Li2AgAsI6 (R-3)

Li2AgAsI6 was modelled from Li2TlAsI6 (R-3) by replacing Tl by Ag.

GPAW relaxed the cell in PBEsol, with GPAW's PBE PAW data sets, plane waves to 550 eV, Gaussian smearing of 0.02 eV. A copy was also relaxed with the hybrid HSE06 (VASP), the machine-learned potential MACE-MPA-0 and OFR2 (VASP).

Computing times, on virtual CPUs of a shared Intel Xeon server
Method | k-points | One run
PBEsol (GPAW) | 4×4×4 | 2.2 min on 2 CPUs
OFR2 (VASP) | 4×4×4 | not given
PBE0 (VASP) | 2×2×2 | not given
HSE06 (VASP) | 2×2×2 | not given
MACE-MPA-0 | n/a | under 1 s on 1 CPU
One run is the wall time to compute the 10-atom cell from scratch, at fixed geometry with those k-points, plus any analysis of its bands, orbitals and charges, which differs between methods. Semilocal runs correct the energies, forces and stresses of PBE0 (VASP) and HSE06 (VASP) for a coarse k-mesh, and a single run's time leaves them out.

Spin-orbit coupling is left out of the properties listed below, though the crystal holds I. The formation energy's elemental references include the I2 molecule. OFR2 is an orbital-free form of r2SCAN, made for metals, which takes the density's Laplacian in place of the kinetic energy density. OFR2 typically makes a semiconductor's gap 1.0 eV too narrow. The HSE06 k-mesh is coarse, which can put its gap about 0.05 eV off.

Trigonal, R-3 (No. 148, hexagonal axes), with a = 7.201 Å, c = 20.329 Å
Li 6c (0, 0, 0.1681)
As 3b (0, 0, 1/2)
I 18f (0.0104, 0.3411, 0.0850)
Ag 3a (0, 0, 0)

As has 6 I at 2.86 Å.

Property | PBEsol | HSE06 | MACE-MPA-0 | OFR2
Band gap (eV) | 1.62 | 2.48 | n/a | 1.75
Formation energy (eV/atom) | −0.792 | −0.733 | −0.730 | n/a
Volume per atom (Å³) | 30.43 | 32.10 | 33.29 | 30.59
Bulk modulus (GPa) | 22 | n/a | 16 | n/a
Harmonic-mean electron mass (m_e) | 0.443 | n/a | n/a | n/a
Harmonic-mean hole mass (m_e) | 0.51 | 0.63 | n/a | 0.56
Shear modulus (GPa) | 11 | n/a | 7 | n/a
Debye temperature from elasticity (K) | 151 | n/a | 123 | n/a
Highest TO phonon at Γ (cm⁻¹) | 246 | n/a | 189 | n/a

In PBEsol the gap is indirect; the valence edge is mainly I p and Ag d; the conduction edge is mainly As p, I p and Ag s. PBE0 typically makes a semiconductor's gap 0.5 eV too wide. The hybrid PBE0 in the program VASP disagrees on the band gap, giving 3.13 eV.

At 0 K, PBEsol finds no imaginary vibration at the zone centre.